Computed properties of BaSr3Ni2Bi2O12 (P-4m2)

This crystal was modelled from Ba2NiBiO6 (Fm-3m) by replacing 75% of the Ba by Sr in an ordered pattern.

How was it computed?
The geometry is from r2SCAN (VASP, 520 eV cutoff) under symmetry constraints. Values from PBEsol (VASP) follow a separate relaxation.

Computing times, on virtual CPUs of a shared Intel Xeon server
Method | k-points | One run
r2SCAN (VASP) | 6×6×4 | not given
PBEsol (VASP) | 6×6×4 | not given
PBEsol+DMFT (w2dynamics) | 6×6×4 | 12 min on 8 CPUs
One run is the wall time to compute the 20-atom cell from scratch, at fixed geometry with those k-points, plus any analysis of its bands, orbitals and charges, which differs between methods. DMFT's k-points and times are for primitive cells, which can have fewer atoms, and one run covers its bands and all the iterations of its loop.

A machine-learned potential finds that this structure, once disturbed, distorts and gains at least 24 meV per atom. The properties listed below are for a state with no moment on Ni. The density of states is a broadened average over interpolated bands, and can be 20% or more from the value at the Fermi level itself.

What does the calculation predict?
Formation energy (eV/atom): r2SCAN gives −1.904, PBEsol gives −1.764
Volume per atom (Å³): r2SCAN gives 13.02, PBEsol gives 12.89
Density of states within 0.4 eV of E_F (states/eV per atom): r2SCAN gives 0.13, PBEsol gives 0.48

It has no band gap in r2SCAN, and the states at the Fermi level are mainly Ni d and O p. The hybrid HSE06 in the program VASP has no result, as it failed a test of convergence. Dynamical mean-field theory (PBEsol+DMFT in w2dynamics; U = 8.9 eV and J = 0.93 eV on Ni d; a static U of 8 eV on O p) describes the paramagnet at 600 K. Such results depend on U and J, and some true Mott insulators stay metals. The paramagnet is a Fermi liquid. It has a mass enhancement of 1.4 and no large unscreened d moment.

What is known of its stability?
At 0 K, the machine-learned potential PET-OMAD-S finds it unstable, with imaginary vibration at the zone centre (down to 138i cm⁻¹).

Where are the atoms?
The crystal is tetragonal (P-4m2). Its primitive cell in POSCAR format:
BaSr3Ni2Bi2O12
1.0
0 -4.0235 -4.0235
0 -4.0235 4.0235
-8.0404 0 0
O Ni Sr Ba Bi
12 2 3 1 2
Direct
0 0 0.7376
0.5 0.5 0.238
0 0 0.262
0.5 0.5 0.7624
0.2409 0.2345 0.4948
0.7345 0.7409 0.0052
0.7591 0.7655 0.4948
0.2655 0.2591 0.0052
0.2409 0.7655 0.4948
0.7345 0.2591 0.0052
0.7591 0.2345 0.4948
0.2655 0.7409 0.0052
0 0 0.4982
0.5 0.5 0.0018
0.5 0 0.75
0 0.5 0.25
0.5 0 0.25
0 0.5 0.75
0 0 0.0015
0.5 0.5 0.4985